Relaxed structures: AlB2N2P

The amount of O in AlB2N2P was varied, by putting it in place of one N atom (next to 1 B) in cells of 60, 36 and 24 atoms. In each cell the atoms and the lattice relaxed.

AlB2N2P (Cm), relaxed in r2SCAN+rVV10:
{"group": "Cm", "cell": {"a": 10.904, "b": 2.902, "c": 4.905, "beta": 95.52}, "sites": [["Al", "2a", 0.4655, 0.5, 0.9232], ["B", "2a", 0.157, 0.5, 0.6928], ["B", "2a", 0.3575, 0, 0.3268], ["N", "2a", 0.1118, 0, 0.754], ["N", "2a", 0.4326, 0, 0.1151], ["P", "2a", 0.309, 0.5, 0.5215]]}

O substituting for N (next to 1 B) in AlB2N2P (Cm), 5% O, relaxed in r2SCAN+D3(BJ):
60
Lattice="-0.0645 0 9.6984 -5.413 7.2329 4.1935 -5.413 -7.2329 4.1935" pbc="T T T"
B -1.699 -1.458 3.159
B -1.721 1.438 3.169
N -1.257 -0.005 3.535
N -4.705 -5.778 4.849
N -4.639 -2.893 4.785
N -4.705 -0.008 4.849
N -4.726 2.889 4.873
N -4.726 5.79 4.873
B -3.837 -2.893 5.908
B -3.892 0.008 5.968
B -3.9 2.889 5.984
P -3.323 -4.334 6.929
P -3.323 -1.453 6.929
P -3.387 1.444 6.995
P -3.347 4.34 6.963
B -7.134 -2.893 7.36
B -7.134 0.009 7.363
B -7.112 2.904 7.352
N -6.649 -4.329 7.728
N -6.649 -1.458 7.728
N -6.67 1.452 7.728
N -6.647 4.34 7.72
B -1.727 -1.446 8.015
B -1.749 1.445 8.014
N -1.272 -0.004 8.377
Al -5.032 -4.357 8.627
Al -5.032 -1.429 8.627
Al -5.11 1.437 8.749
Al -5.074 4.34 8.732
O -4.697 -2.893 9.635
N -4.767 -5.742 9.702
N -4.767 -0.044 9.702
N -4.771 2.887 9.725
N -4.771 5.793 9.725
B -9.313 -1.443 10.178
B -9.305 1.438 10.161
B -3.881 -2.893 10.793
B -3.917 0.003 10.8
B -3.936 2.893 10.829
P -8.8 0.002 11.188
P -3.344 -4.337 11.744
P -3.344 -1.45 11.744
P -3.397 1.443 11.814
P -3.396 4.34 11.819
B -7.15 -2.893 12.203
B -7.162 0.002 12.207
B -7.14 2.893 12.209
N -6.672 -4.344 12.555
N -6.672 -1.443 12.555
N -6.685 1.45 12.57
N -6.682 4.34 12.581
Al -10.523 0.009 12.943
Al -5.093 -4.349 13.535
Al -5.093 -1.438 13.535
Al -5.121 1.448 13.58
Al -5.113 4.34 13.589
B -9.349 -1.446 15.022
B -9.33 1.444 14.993
P -8.81 0.004 16.007
Al -10.534 -0.001 17.774

O substituting for N (next to 1 B) in AlB2N2P (Cm), 5% O, relaxed in PBE+D3(BJ):
60
Lattice="0.0703 0 9.6372 -5.3094 7.2416 4.0926 -5.3094 -7.2416 4.0926" pbc="T T T"
B -1.635 -1.459 3.115
B -1.662 1.441 3.124
N -1.214 -0.004 3.504
N -4.543 -2.897 4.699
N -4.621 -5.783 4.776
N -4.621 -0.01 4.776
N -4.644 2.894 4.802
N -4.644 5.796 4.802
B -3.7 -2.897 5.797
B -3.769 0.01 5.872
B -3.781 2.891 5.891
P -3.153 -4.339 6.801
P -3.153 -1.454 6.801
P -3.183 4.345 6.84
P -3.25 1.446 6.897
B -6.964 -2.897 7.212
B -6.971 0.007 7.217
B -6.945 2.908 7.207
N -6.494 -4.335 7.59
N -6.494 -1.458 7.59
N -6.523 1.452 7.596
N -6.493 4.345 7.587
B -1.596 -1.448 7.936
B -1.625 1.447 7.937
N -1.163 -0.002 8.313
Al -4.868 -4.366 8.497
Al -4.868 -1.427 8.497
Al -4.972 1.437 8.644
Al -4.914 4.345 8.609
O -4.522 -2.897 9.52
N -4.612 -5.744 9.6
N -4.612 -0.049 9.6
N -4.618 2.892 9.623
N -4.618 5.798 9.623
B -9.091 -1.443 9.983
B -9.079 1.438 9.964
B -3.676 -2.897 10.656
B -3.728 0.003 10.676
B -3.745 2.895 10.705
P -8.559 0.002 10.99
P -3.111 -1.451 11.595
P -3.188 1.445 11.684
P -3.164 4.345 11.67
B -6.919 -2.897 12.027
B -6.935 0.001 12.03
B -6.905 2.897 12.028
N -6.454 -4.349 12.388
N -6.454 -1.444 12.388
N -6.472 1.45 12.405
N -6.462 4.345 12.414
Al -10.281 0.011 12.737
Al -4.869 -4.356 13.378
Al -4.869 -1.438 13.378
Al -4.916 1.449 13.441
Al -4.889 4.345 13.437
B -9.055 -1.447 14.798
B -9.038 1.445 14.769
P -8.42 2.899 15.688
P -8.498 0.003 15.777
Al -10.225 -0.001 17.534

O substituting for N (next to 1 B) in AlB2N2P (Cm), 5% O, relaxed in r2SCAN+rVV10:
60
Lattice="-0.0677 0 9.7134 -5.4235 7.2443 4.2018 -5.4235 -7.2443 4.2018" pbc="T T T"
B -1.702 -1.46 3.164
B -1.725 1.44 3.175
N -1.259 -0.005 3.54
N -4.65 -2.898 4.797
N -4.712 -5.788 4.856
N -4.712 -0.008 4.856
N -4.735 2.894 4.882
N -4.735 5.8 4.882
B -3.848 -2.898 5.921
B -3.899 0.008 5.977
B -3.91 2.894 5.995
P -3.333 -4.34 6.942
P -3.333 -1.455 6.942
P -3.394 1.447 7.005
P -3.358 4.347 6.976
B -7.149 -2.898 7.374
B -7.148 0.009 7.377
B -7.126 2.909 7.366
N -6.662 -4.335 7.742
N -6.662 -1.46 7.742
N -6.682 1.454 7.742
N -6.66 4.347 7.734
B -1.733 -1.448 8.028
B -1.754 1.447 8.026
N -1.276 -0.004 8.39
Al -5.044 -4.363 8.643
Al -5.044 -1.432 8.643
Al -5.087 4.347 8.748
Al -5.121 1.439 8.764
N -4.775 -5.751 9.717
O -4.706 -2.898 9.652
N -4.775 -0.044 9.717
N -4.781 2.891 9.741
N -4.781 5.802 9.741
B -9.333 -1.445 10.197
B -9.323 1.441 10.179
B -3.892 -2.898 10.81
B -3.927 0.003 10.817
B -3.946 2.897 10.847
P -8.817 0.002 11.206
P -3.355 -4.343 11.764
P -3.355 -1.452 11.764
P -3.406 1.445 11.832
P -3.407 4.347 11.839
B -7.168 -2.898 12.225
B -7.178 0.002 12.228
B -7.157 2.897 12.23
N -6.688 -4.351 12.577
N -6.688 -1.445 12.577
N -6.699 1.453 12.591
N -6.697 4.347 12.602
Al -10.544 0.009 12.966
Al -5.107 -4.355 13.559
Al -5.107 -1.44 13.559
Al -5.134 1.45 13.603
Al -5.128 4.347 13.613
B -9.369 -1.449 15.049
B -9.35 1.446 15.019
P -8.829 0.004 16.034
Al -10.557 -0.001 17.805

O substituting for N (next to 1 B) in AlB2N2P (Cm), 8.33% O, relaxed in r2SCAN+D3(BJ):
36
Lattice="-5.3719 -4.3364 4.1405 5.3719 -4.3364 -4.1405 5.3569 4.3364 5.4995" pbc="T T T"
B 3.664 -2.891 -0.991
N 4.141 -4.324 -0.612
N 4.141 -1.458 -0.612
Al 5.759 -1.427 0.292
N 0.755 -7.227 0.607
N 0.682 -4.343 0.671
N 0.682 -1.439 0.671
O 6.095 -2.891 1.302
N 6.016 -0.035 1.364
B 1.568 -7.227 1.723
B 1.51 -4.33 1.781
B 1.51 -1.452 1.781
B 6.934 -2.891 2.446
B 6.886 0.004 2.449
P 2.09 -5.787 2.737
P 2.09 0.005 2.737
P 2.034 -2.891 2.792
B -1.683 -4.328 3.154
B -1.683 -1.454 3.154
P 7.491 -1.443 3.375
P 7.419 1.445 3.441
N -1.237 -2.891 3.532
B 3.672 -2.891 3.816
B 3.689 -0.001 3.813
B 3.689 2.892 3.813
N 4.154 -4.336 4.168
N 4.154 -1.446 4.168
N 4.142 1.445 4.183
Al 0.387 -0.018 4.433
Al 0.318 -2.891 4.552
Al 5.732 -1.437 5.153
Al 5.7 1.445 5.196
N 0.644 -1.41 5.504
B 1.514 -1.449 6.589
P 2.119 -0.003 7.515
Al 0.36 -0.008 9.294

O substituting for N (next to 1 B) in AlB2N2P (Cm), 8.33% O, relaxed in PBE+D3(BJ):
36
Lattice="-5.2673 -4.3407 4.0396 5.2673 -4.3407 -4.0396 5.3861 4.3407 5.5387" pbc="T T T"
B 3.621 -2.894 -0.932
N 4.088 -4.328 -0.545
N 4.088 -1.459 -0.545
Al 5.716 -1.425 0.364
N 0.746 -7.234 0.622
N 0.653 -4.35 0.703
N 0.653 -1.438 0.703
O 6.063 -2.894 1.389
N 5.959 -0.041 1.467
B 1.6 -7.234 1.712
B 1.52 -4.331 1.789
B 1.52 -1.456 1.789
B 6.93 -2.894 2.514
B 6.863 0.005 2.531
P 2.155 -5.791 2.706
P 2.155 0.003 2.706
P 2.061 -2.894 2.799
B -1.619 -4.334 3.112
B -1.619 -1.453 3.112
P 7.516 -1.443 3.428
N -1.196 -2.894 3.505
P 7.417 1.447 3.518
B 3.689 -2.894 3.841
B 3.713 -0.002 3.833
B 3.713 2.896 3.833
N 4.163 -4.338 4.201
N 4.163 -1.449 4.201
N 4.143 1.447 4.22
Al 0.449 -0.022 4.404
Al 0.35 -2.894 4.553
Al 5.745 -1.437 5.198
Al 5.691 1.447 5.262
N 0.692 -1.406 5.507
B 1.596 -1.451 6.571
P 2.248 -0.004 7.468
Al 0.477 -0.01 9.238

O substituting for N (next to 1 B) in AlB2N2P (Cm), 8.33% O, relaxed in r2SCAN+rVV10:
36
Lattice="-5.3788 -4.3429 4.1442 5.3788 -4.3429 -4.1442 5.3648 4.3429 5.5058" pbc="T T T"
B 3.669 -2.895 -0.993
N 4.148 -4.331 -0.613
N 4.148 -1.46 -0.613
Al 5.767 -1.429 0.293
N 0.758 -7.238 0.608
N 0.682 -4.349 0.674
N 0.682 -1.441 0.674
O 6.104 -2.895 1.302
N 6.023 -0.036 1.366
B 1.572 -7.238 1.724
B 1.512 -4.336 1.784
B 1.512 -1.454 1.784
B 6.944 -2.895 2.447
B 6.895 0.004 2.451
P 2.095 -5.795 2.738
P 2.095 0.005 2.738
P 2.038 -2.895 2.795
B -1.685 -4.334 3.156
B -1.685 -1.456 3.156
P 7.502 -1.445 3.376
P 7.428 1.448 3.446
N -1.239 -2.895 3.535
B 3.677 -2.895 3.821
B 3.695 -0.001 3.818
B 3.695 2.896 3.818
N 4.161 -4.343 4.174
N 4.161 -1.448 4.174
N 4.148 1.448 4.19
Al 0.388 -0.018 4.437
Al 0.317 -2.895 4.558
Al 5.74 -1.439 5.161
Al 5.706 1.448 5.206
N 0.645 -1.412 5.51
B 1.516 -1.452 6.595
P 2.123 -0.003 7.521
Al 0.361 -0.008 9.305

O substituting for N (next to 1 B) in AlB2N2P (Cm), 12.5% O, relaxed in r2SCAN+D3(BJ):
24
Lattice="-5.3332 -4.3189 -0.7139 -5.3391 1.4739 4.1007 -0.0319 5.7626 -4.775" pbc="T T T"
B -3.847 2.892 -3.691
P -3.28 1.449 -2.768
P -3.274 4.329 -2.764
B -7.027 0.009 -2.365
B -7.033 2.901 -2.356
N -6.587 1.445 -1.989
N -6.591 4.353 -1.975
B -1.69 1.454 -1.666
N -1.224 2.873 -1.285
Al -4.941 -1.419 -1.096
Al -5.015 1.442 -0.997
Al -5.014 4.36 -0.992
N -10.039 1.506 -0.72
O -4.628 -2.878 -0.083
N -4.68 -0.028 -0.026
N -4.657 2.9 -0.035
B -9.175 1.484 0.368
B -3.797 2.905 1.05
B -3.816 0.01 1.063
P -8.574 -2.859 1.312
P -8.576 0.033 1.316
B -7.011 0.031 2.435
N -6.563 1.499 2.811
Al -4.949 1.461 3.714

O substituting for N (next to 1 B) in AlB2N2P (Cm), 12.5% O, relaxed in PBE+D3(BJ):
24
Lattice="-5.2915 -4.3213 -0.7855 -5.2346 1.4814 4.0029 -0.1008 5.7666 -4.7425" pbc="T T T"
B -3.862 2.896 -3.719
P -3.263 1.45 -2.811
P -3.258 4.335 -2.805
B -6.994 0.011 -2.447
B -7 2.908 -2.437
N -6.571 1.449 -2.059
N -6.577 4.36 -2.043
B -1.695 1.455 -1.679
N -1.244 2.877 -1.288
Al -4.911 -1.416 -1.162
Al -5.002 1.446 -1.046
Al -5.002 4.368 -1.041
N -9.978 1.516 -0.832
O -4.595 -2.879 -0.129
N -4.656 -0.029 -0.071
N -4.644 2.906 -0.071
B -9.079 1.494 0.235
B -3.76 0.011 0.999
B -3.741 2.912 0.986
P -8.435 -2.858 1.15
P -8.436 0.041 1.153
B -6.908 0.039 2.319
N -6.477 1.506 2.707
Al -4.857 1.467 3.621

O substituting for N (next to 1 B) in AlB2N2P (Cm), 12.5% O, relaxed in r2SCAN+rVV10:
24
Lattice="-5.3397 -4.3249 -0.7158 -5.3457 1.4771 4.1049 -0.0331 5.7708 -4.7799" pbc="T T T"
B -3.852 2.897 -3.697
P -3.285 1.451 -2.772
P -3.278 4.336 -2.768
B -7.036 0.01 -2.368
B -7.042 2.906 -2.36
N -6.596 1.447 -1.991
N -6.6 4.36 -1.977
B -1.693 1.456 -1.668
N -1.226 2.877 -1.286
Al -4.947 -1.42 -1.097
Al -5.024 1.445 -0.996
Al -5.022 4.367 -0.992
N -10.053 1.509 -0.722
O -4.632 -2.882 -0.084
N -4.686 -0.028 -0.027
N -4.663 2.905 -0.035
B -9.186 1.487 0.367
B -3.802 2.91 1.05
B -3.821 0.011 1.063
P -8.585 -2.863 1.312
P -8.585 0.034 1.315
B -7.02 0.032 2.437
N -6.572 1.503 2.814
Al -4.955 1.465 3.719
